Relaxed structures: In3NAs2

Superlattices of In3NAs2 and In3PAs2 were built with (001) interfaces. Each has n planes of N and then n of P, and n was varied. Indices refer to the conventional cell of the ordered crystal (Imm2). Each stands free: its atoms and lattice relaxed, so the two kinds of layer share one in-plane lattice. The two pure crystals are given unstrained, in the same structure.

In3NAs2 (Imm2), relaxed in LDA (GPAW):
{"group": "Imm2", "cell": {"a": 3.975, "b": 12.088, "c": 5.592}, "sites": [["As", "4d", 0, 0.3361, 0.0059], ["In", "2b", 0, 0.5, 0.3066], ["In", "4d", 0, 0.1441, 0.2179], ["N", "2a", 0, 0, 0.9957]]}

In6PNAs4 (Pmm2), 1 + 1 superlattice, relaxed in LDA (GPAW):
{"group": "Pmm2", "cell": {"a": 4.093, "b": 12.415, "c": 5.747}, "sites": [["As", "2g", 0, 0.3479, 0.0063], ["As", "2h", 0.5, 0.1772, 0.501], ["In", "1b", 0, 0.5, 0.3216], ["In", "1c", 0.5, 0, 0.7425], ["In", "2g", 0, 0.1678, 0.2302], ["In", "2h", 0.5, 0.3606, 0.7311], ["N", "1d", 0.5, 0.5, 0.5062], ["P", "1a", 0, 0, 0.9926]]}

In6PNAs4 (Pmm2), 1 + 1 superlattice, relaxed in PBE+D3 (CP2K):
{"group": "Pmm2", "cell": {"a": 4.192, "b": 12.698, "c": 5.875}, "sites": [["As", "2g", 0, 0.3471, 0.0057], ["As", "2h", 0.5, 0.1768, 0.5013], ["In", "1b", 0, 0.5, 0.3191], ["In", "1c", 0.5, 0, 0.7443], ["In", "2g", 0, 0.1671, 0.231], ["In", "2h", 0.5, 0.3606, 0.7311], ["N", "1d", 0.5, 0.5, 0.5055], ["P", "1a", 0, 0, 0.9927]]}

In6PNAs4 (Pmm2), 2 + 2 superlattice, relaxed in PBEsol (VASP):
{"group": "Pmm2", "cell": {"a": 4.156, "b": 12.522, "c": 11.61}, "sites": [["As", "2g", 0, 0.3323, 0.0143], ["As", "2g", 0, 0.3366, 0.4896], ["As", "2h", 0.5, 0.1648, 0.2663], ["As", "2h", 0.5, 0.1671, 0.7369], ["In", "1b", 0, 0.5, 0.1535], ["In", "1b", 0, 0.5, 0.6297], ["In", "1c", 0.5, 0, 0.4096], ["In", "1c", 0.5, 0, 0.8705], ["In", "2g", 0, 0.1482, 0.5999], ["In", "2g", 0, 0.1547, 0.1322], ["In", "2h", 0.5, 0.3344, 0.8771], ["In", "2h", 0.5, 0.3593, 0.3554], ["N", "1a", 0, 0, 0.4997], ["N", "1d", 0.5, 0.5, 0.2444], ["P", "1a", 0, 0, 0.995], ["P", "1d", 0.5, 0.5, 0.7542]]}

In6PNAs4 (Pmm2), 2 + 2 superlattice, relaxed in PBE+D3 (CP2K):
{"group": "Pmm2", "cell": {"a": 4.204, "b": 12.658, "c": 11.743}, "sites": [["As", "2g", 0, 0.3323, 0.0141], ["As", "2g", 0, 0.3367, 0.4898], ["As", "2h", 0.5, 0.1647, 0.2657], ["As", "2h", 0.5, 0.167, 0.7372], ["In", "1b", 0, 0.5, 0.1533], ["In", "1b", 0, 0.5, 0.63], ["In", "1c", 0.5, 0, 0.4091], ["In", "1c", 0.5, 0, 0.8707], ["In", "2g", 0, 0.1482, 0.6003], ["In", "2g", 0, 0.1544, 0.1319], ["In", "2h", 0.5, 0.3348, 0.8771], ["In", "2h", 0.5, 0.3592, 0.3558], ["N", "1a", 0, 0, 0.4998], ["N", "1d", 0.5, 0.5, 0.2446], ["P", "1a", 0, 0, 0.9949], ["P", "1d", 0.5, 0.5, 0.754]]}

In3PAs2 (Imm2), relaxed in PBE+D3 (CP2K):
{"group": "Imm2", "cell": {"a": 4.302, "b": 12.91, "c": 6.083}, "sites": [["As", "4d", 0, 0.3339, 0.9991], ["In", "2b", 0, 0.5, 0.7394], ["In", "4d", 0, 0.1623, 0.7554], ["P", "2a", 0, 0, 0.0015]]}
